Relaxed structures: MgYAl

In MgYAl, every Mg atom was replaced by Ag, Cd or In. Each began in the structure of MgYAl, and the atoms and the lattice relaxed within its symmetry.

MgYAl (P63/mmc), relaxed in r2SCAN (our DFT code):
{"group": "P6_3/mmc", "cell": {"a": 4.789, "c": 7.112}, "sites": [["Al", "2d", "1/3", "2/3", 0.75], ["Mg", "2c", "1/3", "2/3", 0.25], ["Y", "2a", 0, 0, 0]]}

MgYAl (P63/mmc), relaxed in PBEsol (our DFT code):
{"group": "P6_3/mmc", "cell": {"a": 4.775, "c": 6.96}, "sites": [["Al", "2d", "1/3", "2/3", 0.75], ["Mg", "2c", "1/3", "2/3", 0.25], ["Y", "2a", 0, 0, 0]]}

MgYAl (P63/mmc), relaxed in OFR2 (VASP):
{"group": "P6_3/mmc", "cell": {"a": 4.763, "c": 7.013}, "sites": [["Al", "2d", "1/3", "2/3", 0.75], ["Mg", "2c", "1/3", "2/3", 0.25], ["Y", "2a", 0, 0, 0]]}

MgYAl (P63/mmc), relaxed in HSE06 (our DFT code):
{"group": "P6_3/mmc", "cell": {"a": 4.784, "c": 7.134}, "sites": [["Al", "2d", "1/3", "2/3", 0.75], ["Mg", "2c", "1/3", "2/3", 0.25], ["Y", "2a", 0, 0, 0]]}

MgYAl (P63/mmc), relaxed in HSEsol+SOC (our DFT code):
{"group": "P6_3/mmc", "cell": {"a": 4.759, "c": 7.059}, "sites": [["Al", "2d", "1/3", "2/3", 0.75], ["Mg", "2c", "1/3", "2/3", 0.25], ["Y", "2a", 0, 0, 0]]}

MgYAl (P63/mmc), relaxed in LDA (CP2K):
{"group": "P6_3/mmc", "cell": {"a": 4.725, "c": 6.915}, "sites": [["Al", "2d", "1/3", "2/3", 0.75], ["Mg", "2c", "1/3", "2/3", 0.25], ["Y", "2a", 0, 0, 0]]}

AgYAl (P63/mmc), unstable to distortion according to a learned potential, relaxed in PBEsol (our DFT code):
{"group": "P6_3/mmc", "cell": {"a": 4.578, "c": 6.917}, "sites": [["Ag", "2c", "1/3", "2/3", 0.25], ["Al", "2d", "1/3", "2/3", 0.75], ["Y", "2a", 0, 0, 0]]}

AgYAl (P63/mmc), unstable to distortion according to a learned potential, relaxed in OFR2 (VASP):
{"group": "P6_3/mmc", "cell": {"a": 4.568, "c": 6.999}, "sites": [["Ag", "2c", "1/3", "2/3", 0.25], ["Al", "2d", "1/3", "2/3", 0.75], ["Y", "2a", 0, 0, 0]]}

AgYAl (P63/mmc), unstable to distortion according to a learned potential, relaxed in HSE06 (our DFT code):
{"group": "P6_3/mmc", "cell": {"a": 4.605, "c": 7.136}, "sites": [["Ag", "2c", "1/3", "2/3", 0.25], ["Al", "2d", "1/3", "2/3", 0.75], ["Y", "2a", 0, 0, 0]]}

AgYAl (P63/mmc), unstable to distortion according to a learned potential, relaxed in HSEsol+SOC (our DFT code):
{"group": "P6_3/mmc", "cell": {"a": 4.571, "c": 7.017}, "sites": [["Ag", "2c", "1/3", "2/3", 0.25], ["Al", "2d", "1/3", "2/3", 0.75], ["Y", "2a", 0, 0, 0]]}

AgYAl (P63/mmc), unstable to distortion according to a learned potential, relaxed in LDA (CP2K):
{"group": "P6_3/mmc", "cell": {"a": 4.528, "c": 6.832}, "sites": [["Ag", "2c", "1/3", "2/3", 0.25], ["Al", "2d", "1/3", "2/3", 0.75], ["Y", "2a", 0, 0, 0]]}

CdYAl (P63/mmc), relaxed in PBEsol (our DFT code):
{"group": "P6_3/mmc", "cell": {"a": 4.65, "c": 7.082}, "sites": [["Al", "2d", "1/3", "2/3", 0.75], ["Cd", "2c", "1/3", "2/3", 0.25], ["Y", "2a", 0, 0, 0]]}

CdYAl (P63/mmc), relaxed in OFR2 (VASP):
{"group": "P6_3/mmc", "cell": {"a": 4.643, "c": 7.149}, "sites": [["Al", "2d", "1/3", "2/3", 0.75], ["Cd", "2c", "1/3", "2/3", 0.25], ["Y", "2a", 0, 0, 0]]}

CdYAl (P63/mmc), relaxed in HSE06 (our DFT code):
{"group": "P6_3/mmc", "cell": {"a": 4.688, "c": 7.264}, "sites": [["Al", "2d", "1/3", "2/3", 0.75], ["Cd", "2c", "1/3", "2/3", 0.25], ["Y", "2a", 0, 0, 0]]}

CdYAl (P63/mmc), relaxed in HSEsol+SOC (our DFT code):
{"group": "P6_3/mmc", "cell": {"a": 4.645, "c": 7.171}, "sites": [["Al", "2d", "1/3", "2/3", 0.75], ["Cd", "2c", "1/3", "2/3", 0.25], ["Y", "2a", 0, 0, 0]]}

CdYAl (P63/mmc), relaxed in LDA (CP2K):
{"group": "P6_3/mmc", "cell": {"a": 4.593, "c": 7.024}, "sites": [["Al", "2d", "1/3", "2/3", 0.75], ["Cd", "2c", "1/3", "2/3", 0.25], ["Y", "2a", 0, 0, 0]]}

InYAl (P63/mmc), unstable to distortion according to a learned potential, relaxed in PBEsol (our DFT code):
{"group": "P6_3/mmc", "cell": {"a": 4.665, "c": 7.111}, "sites": [["Al", "2d", "1/3", "2/3", 0.75], ["In", "2c", "1/3", "2/3", 0.25], ["Y", "2a", 0, 0, 0]]}

InYAl (P63/mmc), unstable to distortion according to a learned potential, relaxed in OFR2 (VASP):
{"group": "P6_3/mmc", "cell": {"a": 4.655, "c": 7.176}, "sites": [["Al", "2d", "1/3", "2/3", 0.75], ["In", "2c", "1/3", "2/3", 0.25], ["Y", "2a", 0, 0, 0]]}

InYAl (P63/mmc), unstable to distortion according to a learned potential, relaxed in HSE06 (our DFT code):
{"group": "P6_3/mmc", "cell": {"a": 4.728, "c": 7.088}, "sites": [["Al", "2d", "1/3", "2/3", 0.75], ["In", "2c", "1/3", "2/3", 0.25], ["Y", "2a", 0, 0, 0]]}

InYAl (P63/mmc), unstable to distortion according to a learned potential, relaxed in HSEsol+SOC (our DFT code):
{"group": "P6_3/mmc", "cell": {"a": 4.685, "c": 7.019}, "sites": [["Al", "2d", "1/3", "2/3", 0.75], ["In", "2c", "1/3", "2/3", 0.25], ["Y", "2a", 0, 0, 0]]}

InYAl (P63/mmc), unstable to distortion according to a learned potential, relaxed in LDA (CP2K):
{"group": "P6_3/mmc", "cell": {"a": 4.601, "c": 7.071}, "sites": [["Al", "2d", "1/3", "2/3", 0.75], ["In", "2c", "1/3", "2/3", 0.25], ["Y", "2a", 0, 0, 0]]}

AgYAl (P63/mmc), held on the lattice of MgYAl, relaxed in r2SCAN (our DFT code):
{"group": "P6_3/mmc", "cell": {"a": 4.789, "c": 7.112}, "sites": [["Ag", "2c", "1/3", "2/3", 0.25], ["Al", "2d", "1/3", "2/3", 0.75], ["Y", "2a", 0, 0, 0]]}

AgYAl (P63/mmc), held on the lattice of MgYAl, relaxed in PBEsol (our DFT code):
{"group": "P6_3/mmc", "cell": {"a": 4.775, "c": 6.96}, "sites": [["Ag", "2c", "1/3", "2/3", 0.25], ["Al", "2d", "1/3", "2/3", 0.75], ["Y", "2a", 0, 0, 0]]}

AgYAl (P63/mmc), held on the lattice of MgYAl, relaxed in OFR2 (VASP):
{"group": "P6_3/mmc", "cell": {"a": 4.763, "c": 7.013}, "sites": [["Ag", "2c", "1/3", "2/3", 0.25], ["Al", "2d", "1/3", "2/3", 0.75], ["Y", "2a", 0, 0, 0]]}

AgYAl (P63/mmc), held on the lattice of MgYAl, relaxed in HSE06 (our DFT code):
{"group": "P6_3/mmc", "cell": {"a": 4.784, "c": 7.133}, "sites": [["Ag", "2c", "1/3", "2/3", 0.25], ["Al", "2d", "1/3", "2/3", 0.75], ["Y", "2a", 0, 0, 0]]}

AgYAl (P63/mmc), held on the lattice of MgYAl, relaxed in HSEsol+SOC (our DFT code):
{"group": "P6_3/mmc", "cell": {"a": 4.759, "c": 7.059}, "sites": [["Ag", "2c", "1/3", "2/3", 0.25], ["Al", "2d", "1/3", "2/3", 0.75], ["Y", "2a", 0, 0, 0]]}

AgYAl (P63/mmc), held on the lattice of MgYAl, relaxed in LDA (CP2K):
{"group": "P6_3/mmc", "cell": {"a": 4.725, "c": 6.915}, "sites": [["Ag", "2c", "1/3", "2/3", 0.25], ["Al", "2d", "1/3", "2/3", 0.75], ["Y", "2a", 0, 0, 0]]}
